Relaxed structures: InGaTe5

Films of InGaTe5 with (100) faces were cut to different thicknesses. Each has the bulk's composition, and bare surfaces. The in-plane lattice was held at the bulk's, and all atoms relaxed.

InGaTe5 (I-4), relaxed in PBEsol (GPAW):
{"group": "I-4", "cell": {"a": 7.906, "c": 7.051}, "sites": [["Ga", "2c", 0, 0.5, 0.25], ["In", "2d", 0, 0.5, 0.75], ["Te", "2a", 0, 0, 0], ["Te", "8g", 0.1753, 0.3018, 0.4846]]}

The (100) surface of InGaTe5 (I-4), 7.9 Å film, relaxed in PBEsol (GPAW):
14
Lattice="7.9058 0 0 0 7.0502 0 0 0 20.0989" pbc="T T F"
Te 6.396 0.162 6.526
Te 1.461 3.383 6.589
In 7.797 5.306 7.897
Ga 7.79 1.772 7.981
Te 3.935 3.439 8.342
Te 1.484 0.109 9.443
Te 6.618 3.455 9.685
Te 5.241 6.98 10.414
Te 2.469 3.634 10.656
Te 0.018 6.964 11.757
Ga 4.069 5.297 12.118
In 4.061 1.781 12.202
Te 2.492 6.908 13.51
Te 5.463 3.687 13.573

The (100) surface of InGaTe5 (I-4), 11.9 Å film, relaxed in PBEsol (GPAW):
21
Lattice="7.9058 0 0 0 7.0502 0 0 0 24.0611" pbc="T T F"
Te 6.286 0.182 6.645
Te 1.334 3.39 6.674
In 7.74 5.352 8.01
Ga 7.768 1.709 8.113
Te 3.791 3.473 8.33
Te 1.511 0.078 9.441
Te 6.507 3.454 9.753
Te 5.338 6.934 10.427
Te 2.359 3.638 10.697
In 3.953 1.7 12.031
Ga 3.953 5.362 12.031
Te 0 7.017 12.031
Te 5.547 3.638 13.364
Te 2.568 6.934 13.634
Te 1.399 3.454 14.308
Te 6.395 0.078 14.62
Te 4.115 3.473 15.731
Ga 0.138 1.709 15.948
In 0.166 5.352 16.051
Te 1.62 0.182 17.416
Te 6.572 3.39 17.387
